Crystal record: CsNa2ScCl6 (R3)

This crystal was derived from KNa2YCl6 (R3) by replacing K by Cs, then replacing Y by Sc.

Structure relaxed by r2SCAN in our DFT code. Relaxed separately: the hybrid HSE06 (VASP) and PBEsol (our DFT code).

Computing times, on virtual CPUs of a shared AMD EPYC server
Method | k-points | One run
r2SCAN (our DFT code) | 4×4×4 | 34 s on 1 CPU
PBEsol (our DFT code) | 4×4×4 | 21 s on 1 CPU
HISS (our DFT code) | 2×2×2 | 45 s on 1 CPU
HSE06 (VASP) | 2×2×2 | not given
One run is the wall time to compute the 10-atom cell from scratch, at fixed geometry with those k-points, plus any analysis of its bands, orbitals and charges, which differs between methods. Semilocal runs correct the energies, forces and stresses of HISS (our DFT code) and HSE06 (VASP) for a coarse k-mesh, and a single run's time leaves them out.

The HSE06 k-mesh is coarse, which can put its gap about 0.05 eV off.

The crystal is trigonal (R3). Its primitive cell in POSCAR format:
CsNa2ScCl6
1.0
3.5382 2.0428 6.5113
-3.5382 2.0428 6.5113
0 -4.0855 6.5113
Na Cl Cs Sc
2 6 1 1
Direct
0.8113 0.8113 0.8113
0.286 0.286 0.286
0.2562 0.5316 0.8532
0.5316 0.8532 0.2562
0.8532 0.2562 0.5316
0.5052 0.0836 0.596
0.0836 0.596 0.5052
0.596 0.5052 0.0836
0.0216 0.0216 0.0216
0.477 0.477 0.477

Cs has 3 Cl at 3.31 Å; Na has 6 Cl at 2.73 to 2.90 Å; Sc has 6 Cl at 2.51 to 2.52 Å.

Band gap (eV): r2SCAN gives 4.43, HSE06 gives 5.69, PBEsol gives 4.02
Formation energy (eV/atom): r2SCAN gives −2.276, HSE06 gives −2.117, PBEsol gives −2.033
Volume per atom (Å³): r2SCAN gives 28.24, HSE06 gives 29.08, PBEsol gives 27.77
Mean static permittivity: r2SCAN gives 7.2, PBEsol gives 8.0
Bulk modulus (GPa): PBEsol gives 16
Mean electronic permittivity: r2SCAN gives 2.65, PBEsol gives 2.83

In r2SCAN the gap is indirect; the valence edge is mainly Cl p; the conduction edge is mainly Sc d. LDA in the program VASP disagrees on the volume per atom, giving 25.53 Å³. TM in the program VASP has no result, as its relaxation didn't settle in 14 steps.

At 0 K, r2SCAN finds no imaginary vibration at the zone centre.